Relaxed structures: MoCr2

One point defect at a time was put into MoCr2: Cr vacancy (12-fold site); Cr-on-Mo antisite; C interstitial. The perfect cell has 36 atoms. Its lattice was held, and the atoms relaxed.

MoCr2 (P63/mmc), relaxed in r2SCAN:
{"group": "P6_3/mmc", "cell": {"a": 4.782, "c": 7.845}, "sites": [["Cr", "2a", 0, 0, 0], ["Cr", "6h", 0.1696, 0.3393, 0.25], ["Mo", "4f", "1/3", "2/3", 0.5519]]}

MoCr2 (P63/mmc), relaxed in PBEsol:
{"group": "P6_3/mmc", "cell": {"a": 4.754, "c": 7.808}, "sites": [["Cr", "2a", 0, 0, 0], ["Cr", "6h", 0.1699, 0.3398, 0.75], ["Mo", "4f", "1/3", "2/3", 0.0527]]}

MoCr2 (P63/mmc), relaxed in r2SCAN+rVV10:
{"group": "P6_3/mmc", "cell": {"a": 4.771, "c": 7.826}, "sites": [["Cr", "2a", 0, 0, 0], ["Cr", "6h", 0.1697, 0.3394, 0.25], ["Mo", "4f", "1/3", "2/3", 0.5524]]}

A neutral Cr vacancy (12-fold site) in MoCr2 (P63/mmc), 36-atom cell, relaxed in r2SCAN:
{"group": "Amm2", "cell": {"a": 7.845, "b": 14.346, "c": 8.283}, "sites": [["Cr", "2a", 0, 0, 0.1601], ["Cr", "4c", 0.2617, 0, 0.3451], ["Cr", "4d", 0, 0.0812, 0.9177], ["Cr", "4d", 0, 0.0828, 0.4161], ["Cr", "4d", 0, 0.1676, 0.6638], ["Cr", "4d", 0, 0.2484, 0.4198], ["Cr", "4e", 0.5, 0.0783, 0.7279], ["Cr", "4e", 0.5, 0.0845, 0.2586], ["Cr", "4e", 0.5, 0.1683, 0.0034], ["Cr", "4e", 0.5, 0.2481, 0.7514], ["Cr", "8f", 0.2535, 0.1664, 0.8327], ["Mo", "4c", 0.196, 0, 0.6681], ["Mo", "4c", 0.314, 0, 0.0013], ["Mo", "8f", 0.1961, 0.1641, 0.1662], ["Mo", "8f", 0.3041, 0.1666, 0.4987]]}

A neutral Cr vacancy (12-fold site) in MoCr2 (P63/mmc), 36-atom cell, relaxed in PBEsol:
{"group": "Amm2", "cell": {"a": 7.808, "b": 14.261, "c": 8.234}, "sites": [["Cr", "2b", 0.5, 0, 0.4954], ["Cr", "4c", 0.2381, 0, 0.6788], ["Cr", "4d", 0, 0.0781, 0.0595], ["Cr", "4d", 0, 0.0849, 0.5924], ["Cr", "4d", 0, 0.1669, 0.3362], ["Cr", "4d", 0, 0.2483, 0.0832], ["Cr", "4e", 0.5, 0.081, 0.2518], ["Cr", "4e", 0.5, 0.0828, 0.7513], ["Cr", "4e", 0.5, 0.1678, 0.9977], ["Cr", "4e", 0.5, 0.2482, 0.7527], ["Cr", "8f", 0.247, 0.166, 0.1654], ["Mo", "4c", 0.187, 0, 0.3347], ["Mo", "4c", 0.3048, 0, 0.0025], ["Mo", "8f", 0.1963, 0.1679, 0.8314], ["Mo", "8f", 0.3049, 0.1643, 0.4997]]}

A neutral Cr vacancy (12-fold site) in MoCr2 (P63/mmc), 36-atom cell, relaxed in r2SCAN+rVV10:
{"group": "Amm2", "cell": {"a": 7.826, "b": 14.314, "c": 8.264}, "sites": [["Cr", "2a", 0, 0, 0.8398], ["Cr", "4c", 0.2619, 0, 0.6546], ["Cr", "4d", 0, 0.0812, 0.0822], ["Cr", "4d", 0, 0.0829, 0.5841], ["Cr", "4d", 0, 0.1677, 0.3363], ["Cr", "4d", 0, 0.2483, 0.58], ["Cr", "4e", 0.5, 0.0783, 0.2726], ["Cr", "4e", 0.5, 0.0845, 0.7414], ["Cr", "4e", 0.5, 0.1683, 0.9965], ["Cr", "4e", 0.5, 0.2481, 0.2485], ["Cr", "8f", 0.2534, 0.1664, 0.1674], ["Mo", "4c", 0.1952, 0, 0.3318], ["Mo", "4c", 0.3142, 0, 0.999], ["Mo", "8f", 0.1958, 0.1641, 0.8337], ["Mo", "8f", 0.3045, 0.1666, 0.5012]]}

A neutral Cr-on-Mo antisite in MoCr2 (P63/mmc), 36-atom cell, spin-polarized, relaxed in r2SCAN (doubtful):
{"group": "P31m", "cell": {"a": 8.283, "c": 7.845}, "sites": [["Cr", "1a", 0, 0, 0.9361], ["Cr", "3c", 0, 0.164, 0.2466], ["Cr", "3c", 0, 0.3304, 0.0018], ["Cr", "3c", 0, 0.336, 0.4999], ["Cr", "3c", 0, 0.4987, 0.7542], ["Cr", "6d", 0.1611, 0.8284, 0.7501], ["Cr", "6d", 0.1685, 0.5056, 0.2495], ["Mo", "1a", 0, 0, 0.5565], ["Mo", "2b", "1/3", "2/3", 0.5504], ["Mo", "2b", "1/3", "2/3", 0.943], ["Mo", "3c", 0, 0.6696, 0.4482], ["Mo", "3c", 0, 0.6732, 0.057]]}

A neutral Cr-on-Mo antisite in MoCr2 (P63/mmc), 36-atom cell, spin-polarized, relaxed in PBEsol:
{"group": "P31m", "cell": {"a": 8.234, "c": 7.808}, "sites": [["Cr", "1a", 0, 0, 0.9459], ["Cr", "3c", 0, 0.4992, 0.7522], ["Cr", "3c", 0, 0.6652, 0.5], ["Cr", "3c", 0, 0.6691, 0.0006], ["Cr", "3c", 0, 0.8369, 0.2472], ["Cr", "6d", 0.1611, 0.3311, 0.7508], ["Cr", "6d", 0.169, 0.6644, 0.2493], ["Mo", "1a", 0, 0, 0.5551], ["Mo", "2b", "1/3", "2/3", 0.5521], ["Mo", "2b", "1/3", "2/3", 0.9441], ["Mo", "3c", 0, 0.3291, 0.0543], ["Mo", "3c", 0, 0.332, 0.4477]]}

A neutral Cr-on-Mo antisite in MoCr2 (P63/mmc), 36-atom cell, spin-polarized, relaxed in r2SCAN+rVV10:
{"group": "P31m", "cell": {"a": 8.264, "c": 7.826}, "sites": [["Cr", "1a", 0, 0, 0.0638], ["Cr", "3c", 0, 0.5015, 0.246], ["Cr", "3c", 0, 0.6639, 0.4999], ["Cr", "3c", 0, 0.6696, 0.9983], ["Cr", "3c", 0, 0.836, 0.7534], ["Cr", "6d", 0.1608, 0.3325, 0.2497], ["Cr", "6d", 0.1685, 0.663, 0.7505], ["Mo", "1a", 0, 0, 0.4435], ["Mo", "2b", "1/3", "2/3", 0.0575], ["Mo", "2b", "1/3", "2/3", 0.4492], ["Mo", "3c", 0, 0.3271, 0.9428], ["Mo", "3c", 0, 0.3303, 0.5521]]}

A neutral C interstitial in MoCr2 (P63/mmc), 36-atom cell, relaxed in r2SCAN:
37
Lattice="0 0 7.8447 0 8.2826 0 -7.173 -4.1413 0" pbc="T T T"
Cr -7.087 -4.071 0
Cr -2.393 4.138 0.008
Cr -4.705 -0.082 0.07
Mo -2.094 6.954 0.239
Mo -4.738 2.706 0.476
Mo -0.036 2.772 0.454
C -3.734 -1.403 1.352
Cr -6.068 0.775 1.916
Cr -3.637 4.915 1.919
Cr -3.597 0.586 2.007
Cr -1.27 0.758 1.952
Cr -2.431 2.739 1.958
Cr -1.163 4.856 1.982
Cr -0.031 6.893 1.974
Cr -6.02 4.75 2.083
Cr -5.309 -1.429 2.305
Mo -2.555 -1.379 3.319
Mo -4.789 2.78 3.484
Mo -0.166 2.757 3.57
Cr -2.456 4.161 3.891
Cr -0.068 -0.031 3.963
Cr -4.903 0.072 3.98
Mo -0.072 5.539 4.345
Mo -2.427 1.347 4.412
Mo -4.815 5.497 4.488
Cr -3.614 -0.749 5.822
Cr -1.226 -0.665 5.791
Cr -2.394 5.543 5.849
Cr -7.12 -2.757 5.888
Cr -6.02 -0.704 5.95
Cr -4.791 1.421 5.899
Cr -5.93 3.401 5.928
Cr -1.2 3.441 5.926
Cr -3.613 3.459 5.896
Mo -7.11 1.345 7.343
Mo -2.399 1.375 7.377
Mo -4.746 -2.714 7.585

A neutral C interstitial in MoCr2 (P63/mmc), 36-atom cell, relaxed in PBEsol:
37
Lattice="0 0 7.8076 0 8.2338 0 -7.1307 -4.1169 0" pbc="T T T"
Cr -2.378 4.113 0.005
Cr -4.68 -0.089 0.069
Mo -2.079 6.909 0.238
Mo -4.718 2.7 0.473
Mo -0.04 2.753 0.451
C -3.708 -1.397 1.348
Cr -1.258 0.748 1.947
Cr -6.027 0.777 1.906
Cr -2.424 2.721 1.947
Cr -3.621 4.885 1.919
Cr -3.576 0.587 1.994
Cr -1.164 4.82 1.972
Cr -0.031 6.847 1.968
Cr -5.981 4.72 2.062
Cr -5.282 -1.423 2.293
Mo -2.53 -1.374 3.301
Mo -4.762 2.757 3.469
Mo -0.169 2.748 3.551
Cr -0.069 -0.028 3.945
Cr -2.441 4.135 3.881
Cr -4.869 0.071 3.961
Mo -0.065 5.507 4.332
Mo -2.414 1.342 4.386
Mo -4.787 5.463 4.463
Cr -3.579 -0.74 5.797
Cr -1.214 -0.664 5.766
Cr -2.382 5.511 5.819
Cr -7.078 -2.73 5.861
Cr -5.986 -0.695 5.919
Cr -4.757 1.411 5.877
Cr -5.899 3.385 5.899
Cr -3.597 3.435 5.87
Cr -1.195 3.416 5.897
Mo -7.069 1.333 7.313
Mo -2.389 1.367 7.346
Mo -4.709 -2.689 7.535
Cr -7.05 -4.044 7.806

A neutral C interstitial in MoCr2 (P63/mmc), 36-atom cell, relaxed in r2SCAN+rVV10:
37
Lattice="0 0 7.8255 0 8.264 0 -7.1569 -4.132 0" pbc="T T T"
Cr -2.387 4.129 0.008
Cr -4.694 -0.081 0.07
Mo -2.088 6.937 0.239
Mo -4.728 2.7 0.476
Mo -0.036 2.766 0.455
C -3.725 -1.401 1.349
Cr -6.053 0.772 1.912
Cr -1.267 0.756 1.946
Cr -3.628 4.903 1.915
Cr -3.589 0.586 2.003
Cr -2.426 2.732 1.953
Cr -1.16 4.846 1.977
Cr -0.031 6.878 1.969
Cr -6.005 4.738 2.077
Cr -5.298 -1.426 2.299
Mo -2.546 -1.376 3.313
Mo -4.78 2.773 3.474
Mo -0.168 2.751 3.56
Cr -2.452 4.151 3.883
Cr -0.068 -0.029 3.951
Cr -4.892 0.071 3.971
Mo -0.071 5.525 4.336
Mo -2.424 1.346 4.402
Mo -4.803 5.485 4.477
Cr -3.606 -0.746 5.809
Cr -1.223 -0.665 5.776
Cr -2.388 5.53 5.835
Cr -7.105 -2.751 5.874
Cr -6.006 -0.703 5.935
Cr -4.78 1.419 5.885
Cr -5.918 3.393 5.911
Cr -1.196 3.434 5.912
Cr -3.605 3.452 5.884
Mo -7.093 1.342 7.324
Mo -2.393 1.371 7.358
Mo -4.736 -2.708 7.561
Cr -7.069 -4.061 7.824
